Relaxed structures: Nb2CP

In Nb2CP, one P atom in 8 was replaced by S, As or Br. All runs used one cell of 32 atoms, in which the atoms and the lattice relaxed.

S substituting for P in Nb2CP (P63/mmc), 1 in 8, relaxed in r2SCAN (VASP):
{"group": "P-6m2", "cell": {"a": 6.616, "c": 11.526}, "sites": [["C", "2i", "2/3", "1/3", 0.2497], ["C", "6n", 0.1669, 0.3339, 0.2499], ["Nb", "2g", 0, 0, 0.349], ["Nb", "2h", "1/3", "2/3", 0.1503], ["Nb", "6n", 0.3368, 0.1684, 0.1519], ["Nb", "6n", 0.5003, 0.0006, 0.3495], ["P", "1d", "1/3", "2/3", 0.5], ["P", "3j", 0.5004, 0.0009, 0], ["P", "3k", 0.3329, 0.1665, 0.5], ["S", "1a", 0, 0, 0]]}

S substituting for P in Nb2CP (P63/mmc), 1 in 8, relaxed in PBEsol (VASP):
{"group": "P-6m2", "cell": {"a": 6.533, "c": 11.527}, "sites": [["C", "2i", "2/3", "1/3", 0.2493], ["C", "6n", 0.167, 0.334, 0.25], ["Nb", "2g", 0, 0, 0.3492], ["Nb", "2h", "1/3", "2/3", 0.1502], ["Nb", "6n", 0.3351, 0.1675, 0.1512], ["Nb", "6n", 0.5003, 0.0005, 0.3494], ["P", "1d", "1/3", "2/3", 0.5], ["P", "3j", 0.5004, 0.0007, 0], ["P", "3k", 0.333, 0.1665, 0.5], ["S", "1a", 0, 0, 0]]}

As substituting for P in Nb2CP (P63/mmc), 1 in 8, relaxed in r2SCAN (VASP):
{"group": "P-6m2", "cell": {"a": 6.621, "c": 11.577}, "sites": [["As", "1a", 0, 0, 0], ["C", "2i", "2/3", "1/3", 0.2527], ["C", "6n", 0.1668, 0.3335, 0.2504], ["Nb", "2g", 0, 0, 0.3497], ["Nb", "2h", "1/3", "2/3", 0.151], ["Nb", "6n", 0.0008, 0.5004, 0.3504], ["Nb", "6n", 0.3387, 0.1694, 0.1533], ["P", "1d", "1/3", "2/3", 0.5], ["P", "3j", 0.5005, 0.0011, 0], ["P", "3k", 0.3329, 0.1665, 0.5]]}

As substituting for P in Nb2CP (P63/mmc), 1 in 8, relaxed in PBEsol (VASP):
{"group": "P-6m2", "cell": {"a": 6.539, "c": 11.582}, "sites": [["As", "1a", 0, 0, 0], ["C", "2i", "2/3", "1/3", 0.2528], ["C", "6n", 0.1668, 0.3337, 0.2504], ["Nb", "2g", 0, 0, 0.3497], ["Nb", "2h", "1/3", "2/3", 0.1508], ["Nb", "6n", 0.0009, 0.5005, 0.3506], ["Nb", "6n", 0.3388, 0.1694, 0.1532], ["P", "1d", "1/3", "2/3", 0.5], ["P", "3j", 0.5006, 0.0012, 0], ["P", "3k", 0.3327, 0.1663, 0.5]]}

Br substituting for P in Nb2CP (P63/mmc), 1 in 8, relaxed in r2SCAN (VASP):
{"group": "P-6m2", "cell": {"a": 6.647, "c": 11.589}, "sites": [["Br", "1a", 0, 0, 0], ["C", "2i", "2/3", "1/3", 0.2582], ["C", "6n", 0.167, 0.334, 0.2497], ["Nb", "2g", 0, 0, 0.348], ["Nb", "2h", "1/3", "2/3", 0.1508], ["Nb", "6n", 0.0018, 0.5009, 0.352], ["Nb", "6n", 0.3519, 0.1759, 0.1577], ["P", "1d", "1/3", "2/3", 0.5], ["P", "3j", 0.5026, 0.0052, 0], ["P", "3k", 0.3311, 0.1655, 0.5]]}

Br substituting for P in Nb2CP (P63/mmc), 1 in 8, relaxed in PBEsol (VASP):
{"group": "P-6m2", "cell": {"a": 6.554, "c": 11.613}, "sites": [["Br", "1a", 0, 0, 0], ["C", "2i", "2/3", "1/3", 0.257], ["C", "6n", 0.1674, 0.3347, 0.2502], ["Nb", "2g", 0, 0, 0.3486], ["Nb", "2h", "1/3", "2/3", 0.1506], ["Nb", "6n", 0.0019, 0.501, 0.3521], ["Nb", "6n", 0.3488, 0.1744, 0.1572], ["P", "1d", "1/3", "2/3", 0.5], ["P", "3j", 0.5029, 0.0058, 0], ["P", "3k", 0.331, 0.1655, 0.5]]}
